Computed properties of CuCdHgAlS4 (I-4)

This crystal was derived from CuHg2AlS4 (I-4) by replacing 50% of the Hg by Cd in an ordered pattern.

VASP relaxed the cell in HSE06, with PBE PAW potentials (Al, S, Cu, Cd, Hg), a 500 eV cutoff, Gaussian smearing of 0.02 eV, 25% exact exchange screened at 0.2 1/Å, and energies, forces and stresses corrected to twice the k-points along each axis by r2SCAN's change. A copy was also relaxed with r2SCAN (VASP) and the machine-learned potential PET-MAD-S 1.6.

Computing times, on virtual CPUs of a shared AMD EPYC server
Method | k-points | One run
HSE06 (VASP) | 2×2×2 | not given
r2SCAN (VASP) | 6×6×6 | not given
TASK (GPAW) | 6×6×6 | 5.7 min on 4 CPUs
SCAN (GPAW) | 6×6×6 | 18 min on 8 CPUs
HSEsol (VASP) | 3×3×3 | not given
PET-MAD-S 1.6 | n/a | under 1 s on 1 CPU
One run is the wall time to compute the 8-atom cell from scratch, at fixed geometry with those k-points, plus any analysis of its bands, orbitals and charges, which differs between methods. Semilocal runs correct the energies, forces and stresses of HSE06 (VASP) and HSEsol (VASP) for a coarse k-mesh, and a single run's time leaves them out.

Spin-orbit coupling is left out of the properties listed below, though the crystal holds Hg. The formation energy's elemental references include the S8 molecule. The HSE06 k-mesh is coarse, which can put its gap about 0.1 eV off.

The crystal is tetragonal (I-4). Its primitive cell in extended XYZ format, in Å:
8
Lattice="-2.8042 2.8042 5.5485 2.8042 -2.8042 5.5485 2.8042 2.8042 -5.5485" pbc="T T T"
Al 0 2.804 2.774
S -1.358 1.622 4.145
S 1.622 1.358 6.952
S 4.162 1.182 -1.404
S 1.182 1.446 1.404
Cu 0 0 0
Cd 0 0 5.549
Hg 2.804 0 2.774

Property | HSE06 | r2SCAN | PET-MAD-S 1.6
Band gap (eV) | 1.80 | 0.82 | n/a
Formation energy (eV/atom) | −0.724 | −0.738 | −0.762
Volume per atom (Å³) | 21.82 | 21.72 | 21.70
Bulk modulus (GPa) | 54 | 72 | 69
Harmonic-mean electron mass (m_e) | n/a | 0.156 | n/a
Harmonic-mean hole mass (m_e) | n/a | 0.49 | n/a

In HSE06 the gap is direct; the valence edge is mainly Cu d and S p; the conduction edge is mainly S s and Hg s. TASK in the program GPAW disagrees on the harmonic-mean hole mass, giving 0.78 m_e.

At 0 K, PBEsol in the program VASP finds no imaginary vibration at the zone centre.